InGaAlAs3 (P3m1)

InGaAlAs3 was built from InGaAlP3 (P3m1; itself made from AlP by substitution) by replacing P by As.

We optimised the atoms and lattice with plane-wave PBEsol in our DFT code, keeping the symmetry. We then ran G0W0@PBE (VASP) on the result. For comparison we relaxed it with the machine-learned potential MACE-MPA-0.

Computing times, on virtual CPUs of a shared Intel Xeon (Granite Rapids) server
Method | k-points | One run
PBEsol (our DFT code) | 8×8×3 | 53 s on 1 CPU
HSEsol (our DFT code) | 4×4×2 | 2.6 min on 1 CPU
G0W0@PBE (VASP) | 4×4×1 | not given
MACE-MPA-0 | n/a | under 1 s on 1 CPU
One run is the wall time to compute the 6-atom cell from scratch, at fixed geometry with those k-points, plus any analysis of its bands, orbitals and charges, which differs between methods.

The G0W0@PBE gap is rough, as its k-mesh is coarse. The hardness isn't simulated, but is estimated as 0.151 times the shear modulus, by Teter's empirical rule. In tests on known covalent crystals, that was typically within 20% of the measured hardness, and at times 50% off. It leaves out the hardening of real samples by alloying, dopants and other defects.

Property | PBEsol | G0W0@PBE | MACE-MPA-0
Band gap (eV) | 0.17 | 0.90 | n/a
Formation energy (eV/atom) | −0.292 | n/a | −0.335
Volume per atom (Å³) | 24.50 | n/a | 25.42
Bulk modulus (GPa) | 65 | n/a | 62
Vickers hardness estimate (GPa) | 5.3 | n/a | 4.0
Shear modulus (GPa) | 35 | n/a | 26

The PBEsol gap is so narrow that the bands may be crossed or inverted. G0W0@LDA in the program ABINIT has no result, as it failed a test of convergence.

At 0 K, PBEsol finds no imaginary vibration at the zone centre.

The crystal is trigonal (P3m1). Its primitive cell in extended XYZ format, in Å:
6
Lattice="-2.0511 3.5526 0 -2.0511 -3.5526 0 0 0 10.0858" pbc="T T T"
Al -2.051 -1.184 6.792
As -2.051 1.184 0.716
As -2.051 -1.184 4.349
As 0 0 7.56
Ga 0 0 10.02
In -2.051 1.184 3.342